Relaxed structures: PtAgCuIn

The amount of Au in PtAgCuIn was varied, by putting it in place of one Pt atom in cells of 32 and 16 atoms. In each cell the atoms and the lattice relaxed.

PtAgCuIn (Pmmm), relaxed in PBE (VASP):
{"group": "Pmmm", "cell": {"a": 3.982, "b": 3.989, "c": 4.178}, "sites": [["Ag", "1d", 0.5, 0, 0.5], ["Cu", "1g", 0, 0.5, 0.5], ["In", "1a", 0, 0, 0], ["Pt", "1f", 0.5, 0.5, 0]]}

Au substituting for Pt in PtAgCuIn (Pmmm), 12.5% Au, relaxed in PBE (VASP):
{"group": "Fmmm", "cell": {"a": 8.393, "b": 15.942, "c": 15.994}, "sites": [["Ag", "16j", 0.25, 0.25, 0.1254], ["Ag", "16n", 0.2496, 0, 0.3749], ["Au", "4a", 0, 0, 0], ["Cu", "16k", 0.25, 0.1245, 0.25], ["Cu", "16o", 0.2469, 0.1275, 0.5], ["In", "16m", 0, 0.1251, 0.3755], ["In", "16m", 0, 0.1265, 0.1276], ["Pt", "4b", 0, 0, 0.5], ["Pt", "8c", 0, 0.25, 0.25], ["Pt", "8h", 0, 0.2473, 0], ["Pt", "8i", 0, 0, 0.2495]]}

Au substituting for Pt in PtAgCuIn (Pmmm), 25% Au, relaxed in PBE (VASP):
{"group": "Immm", "cell": {"a": 8.001, "b": 8.038, "c": 8.369}, "sites": [["Ag", "8m", 0.2494, 0.5, 0.2518], ["Au", "2b", 0, 0.5, 0.5], ["Cu", "8l", 0, 0.2442, 0.2505], ["In", "8n", 0.2454, 0.2544, 0], ["Pt", "2a", 0, 0, 0], ["Pt", "2c", 0, 0, 0.5], ["Pt", "2d", 0, 0.5, 0]]}
